Monoclinic CaMnSi3O8 from first principles

The starting structure is that of NaAlSi3O8 (Pc), with Al replaced by Mn, and Na replaced by Ca.

Method
VASP relaxed the atoms and the lattice in PBE+U, with PBE PAW potentials (O, Si, Ca_pv, Mn_pv), a 520 eV cutoff, Gaussian smearing of 0.05 eV, U = 3.9 eV on Mn d and 4×5×3 k-points along the computed cell's own vectors. r2SCAN was run once at that geometry, with no U, from the same starting spins. The spins are collinear and spin–orbit coupling is left out, so no moment has an orbital part. An atom's moment is the part within a sphere round it, so the atoms' moments needn't add up to the cell's. In a test, such moments on V to Ni lay typically 0.2 to 0.4 μB from measured ordered moments. In a test, a search of spin orders like the one below ended with antiparallel spins for three in four known antiferromagnets, and with parallel ones for seven in eight ferromagnets.

Computing times, on virtual CPUs of a shared server
Method | k-points | Work | Runs | Total CPU time
PBE+U (VASP) | 4×5×3 | 1 cell of 26 atoms, relaxed | 3 | 1.7 h
r2SCAN (VASP) | 4×5×3 | 1 cell of 26 atoms, fixed geometry | 1 | 60 min
A total includes any relaxation, mostly from another method's geometry, and further runs for band edges, spin states, other properties or references, whose cells and meshes can differ.

The atoms moved far, or the cell changed much in shape, as it relaxed. So its bonds may not be those of the starting structure. The PBE+U formation energy is against the pure elements, each relaxed by the same method but with no U on Mn. It includes the fitted corrections of Wang et al. (2021) that the Materials Project uses: −0.687 eV for each O and −1.668 eV for each Mn. In a test on known compounds, such values lay typically 0.05 eV per atom from measured enthalpies, and over 0.18 in one case of ten. It doesn't show whether the crystal is stable against other compounds.

Structure
The crystal is monoclinic, Pc (No. 7), with a = 8.243 Å, b = 5.103 Å, c = 11.969 Å, β = 132.7°. These and the sites are of the conventional cell, and the computed one has 26 atoms.

Element | Site | Position | Spin moment in PBE+U (μB) | Spin moment in r2SCAN (μB)
O | 2a | 0.5283, 0.3807, 0.1825 | 0.02 | 0.04
O | 2a | 0.9347, 0.2402, 0.7602 | 0.00 | 0.00
O | 2a | 0.5347, 0.0358, 0.8281 | 0.03 | 0.04
O | 2a | 0.8968, 0.2566, 0.1840 | 0.00 | 0.00
O | 2a | 0.1961, 0.5851, 0.2227 | 0.02 | 0.03
O | 2a | 0.9091, 0.1274, 0.4044 | 0.01 | 0.01
O | 2a | 0.2775, 0.0945, 0.4604 | 0.02 | 0.03
O | 2a | 0.7329, 0.4069, 0.4810 | 0.00 | 0.00
Si | 2a | 0.0137, 0.0570, 0.3309 | 0.00 | 0.00
Si | 2a | 0.6633, 0.2166, 0.3398 | 0.01 | 0.01
Si | 2a | 0.9550, 0.5547, 0.1630 | 0.00 | 0.00
Ca | 2a | 0.4836, 0.2439, 0.9717 | 0.01 | 0.01
Mn | 2a | 0.3482, 0.7104, 0.1451 | 4.61 | 4.52

Results
Net spin moment of the 26-atom cell: PBE+U gives 10.00 μB, r2SCAN gives 10.00 μB
Formation energy: PBE+U gives −3.131 eV/atom
Volume: PBE+U gives 14.23 Å³ per atom

In PBE+U the state given has parallel spins, and a gap at the computed k-points. Its spins started with sizes of 5 μB on Mn. The crystal was first relaxed from a start with parallel spins, and one other pattern of signs was then tried at that geometry. The first state is the one given. The other had antiparallel spins that cancel, and lay within 1 meV per atom of Mn of it, above or below. So small a difference leaves the true order open. The relaxation kept the symmetry of the atoms and their starting spins. Any distortions of under 0.02 Å were then averaged out.